Relaxed structures: Ni3In

In Ni3In, a fraction x of the In atoms was replaced by Sb. Every composition used one cell of 12 atoms with 3 of these sites, and the atoms and the lattice relaxed.

Ni3In (started in Pm-3m), spin-polarized, relaxed in BEEF-vdW (VASP):
{"group": "R-3m", "cell": {"a": 5.325, "c": 6.52}, "sites": [["In", "3a", 0, 0, 0], ["Ni", "9e", 0, 0.5, 0]]}

Ni9In2Sb (P-3m1), spin-polarized, relaxed in BEEF-vdW (VASP):
{"group": "P-3m1", "cell": {"a": 5.313, "c": 6.498}, "sites": [["In", "2d", "1/3", "2/3", 0.6617], ["Ni", "3e", 0, 0.5, 0], ["Ni", "6i", 0.1657, 0.3313, 0.3296], ["Sb", "1a", 0, 0, 0]]}

Ni9In2Sb (P-3m1), spin-polarized, relaxed in HSEsol (our DFT code) (doubtful):
{"group": "P-3m1", "cell": {"a": 5.212, "c": 6.368}, "sites": [["In", "2d", "1/3", "2/3", 0.6607], ["Ni", "3e", 0, 0.5, 0], ["Ni", "6i", 0.1655, 0.331, 0.33], ["Sb", "1a", 0, 0, 0]]}

Ni9InSb2 (P-3m1), relaxed in BEEF-vdW (VASP):
{"group": "P-3m1", "cell": {"a": 5.305, "c": 6.48}, "sites": [["In", "1a", 0, 0, 0], ["Ni", "3e", 0, 0.5, 0], ["Ni", "6i", 0.1676, 0.3352, 0.3355], ["Sb", "2d", "1/3", "2/3", 0.6699]]}

Ni9InSb2 (P-3m1), relaxed in HSE06 (our DFT code):
{"group": "P-3m1", "cell": {"a": 5.21, "c": 6.363}, "sites": [["In", "1a", 0, 0, 0], ["Ni", "3e", 0, 0.5, 0], ["Ni", "6i", 0.1679, 0.3358, 0.336], ["Sb", "2d", "1/3", "2/3", 0.6708]]}

Ni3Sb (started in Pm-3m), relaxed in BEEF-vdW (VASP):
{"group": "R-3m", "cell": {"a": 5.301, "c": 6.494}, "sites": [["Ni", "9e", 0, 0.5, 0], ["Sb", "3a", 0, 0, 0]]}
